TiMoVN3 (Imm2)

TiMoVN3 was built from TiNbVN3 (Imm2; itself made from NbN by substitution) by replacing Nb by Ta, then replacing Ta by Mo.

We optimised the atoms and lattice with plane-wave r2SCAN in VASP, keeping the symmetry. For comparison we relaxed it with PBEsol (VASP) and the machine-learned potential PET-OMat-S.

Computing times, on virtual CPUs of a shared Intel Xeon server
Method | k-points | One run
r2SCAN (VASP) | 12×12×12 | not given
r2SCAN (GPAW) | 12×12×12 | 11 min on 8 CPUs
PBEsol (VASP) | 12×12×12 | not given
PET-OMat-S | n/a | under 1 s on 1 CPU
One run is the wall time to compute the 6-atom cell from scratch, at fixed geometry with those k-points, plus any analysis of its bands, orbitals and charges, which differs between methods.

A machine-learned potential finds that this structure, once disturbed, distorts and gains at least 48 meV per atom. The density of states is a broadened average over interpolated bands, and can be 20% or more from the value at the Fermi level itself.

Method | Formation energy (eV/atom) | Volume per atom (Å³) | Density of states at E_F (states/eV per atom)
r2SCAN | −1.129 | 9.46 | 0.61
PBEsol | −1.161 | 9.24 | 0.63
PET-OMat-S | −1.008 | 9.54 | n/a

It has no band gap in r2SCAN, and the states at the Fermi level are mainly V d and Mo d.

At 0 K, PET-OMat-S finds it unstable, with imaginary vibration at the zone centre (down to 196i cm⁻¹).

Orthorhombic, Imm2 (No. 44), with a = 2.954 Å, b = 4.214 Å, c = 9.122 Å
N 2a (0, 0, 0.002), 2a (0, 0, 0.320), 2a (0, 0, 0.674)
Ti 2b (1/2, 0, 0.163)
V 2b (0, 1/2, 0.350)
Mo 2b (1/2, 0, 0.491)